Magnetic moments of Nd2Mn3Ga9 (Cmcm)

The starting structure is that of Tm2Rh3Al9 (Cmcm), with Tm replaced by Nd, Rh replaced by Mn, and Al replaced by Ga.

Method
VASP relaxed the atoms and the lattice in PBE, with PBE PAW potentials (Mn_pv, Ga_d, Nd_3), a 520 eV cutoff, Gaussian smearing of 0.1 eV and 4×4×3 k-points along the computed cell's own vectors. The spins are collinear and spin–orbit coupling is left out, so no moment has an orbital part. An atom's moment is the part within a sphere round it, so the atoms' moments needn't add up to the cell's. In a test, such moments on V to Ni lay typically 0.2 to 0.4 μB from measured ordered moments. In a test, a search of spin orders like the one below ended with antiparallel spins for three in four known antiferromagnets, and with parallel ones for seven in eight ferromagnets.

Computing times, on virtual CPUs of a shared Intel Xeon server
Method | k-points | Work | Runs | Total CPU time
PBE (VASP) | 4×4×3 | 1 cell of 28 atoms, relaxed | 5 | 9.5 h
A total includes any relaxation, mostly from another method's geometry, and further runs for band edges, spin states, other properties or references, whose cells and meshes can differ.

The 4f electrons of Nd are frozen in the core, as in Nd³⁺, so no computed moment includes theirs. By Hund's rules the free ion has 3.27 μB, from spin and orbit together, and a crystal's field can lower that. The PBE formation energy is against the pure elements, each relaxed by the same method, and has no fitted corrections. In a test on known compounds, such values lay typically 0.05 eV per atom from measured enthalpies, and over 0.18 in one case of ten. It doesn't show whether the crystal is stable against other compounds.

Results
Property | Method and value
Net spin moment of the 28-atom cell, without the 4f electrons of Nd | PBE gives 14.80 μB
Formation energy | PBE gives −0.337 eV/atom
Volume | PBE gives 17.62 Å³ per atom

In PBE the state given has parallel spins, and no gap or one of under 0.1 eV. Its spins started with sizes of 4 μB on Mn. The crystal was first relaxed from a start with parallel spins, and two other patterns of signs were then tried at that geometry. The first state is the one given. The nearest other had antiparallel spins that cancel, and lay within 1 meV per atom of Mn of it, above or below. So small a difference leaves the true order open. The relaxation kept the symmetry of the atoms and their starting spins. Any distortions of under 0.02 Å were then averaged out.

Structure
The crystal is orthorhombic, Cmcm (No. 63), with a = 13.102 Å, b = 7.612 Å, c = 9.894 Å. These and the sites are of the conventional cell, and the computed one has 28 atoms.

Element | Site | Position | Spin moment in PBE, without the 4f electrons of Nd (μB)
Mn | 8e | 0.3268, 0, 0 | 2.70
Mn | 4a | 0, 0, 0 | 2.74
Ga | 4c | 0, 0.1282, 1/4 | −0.06
Ga | 16h | 0.1631, 0.1714, 0.0756 | −0.07
Ga | 8f | 0, 0.6564, 0.0638 | −0.06
Ga | 8g | 0.1062, 0.4407, 1/4 | −0.07
Nd | 8g | 0.3369, 0.3314, 1/4 | −0.09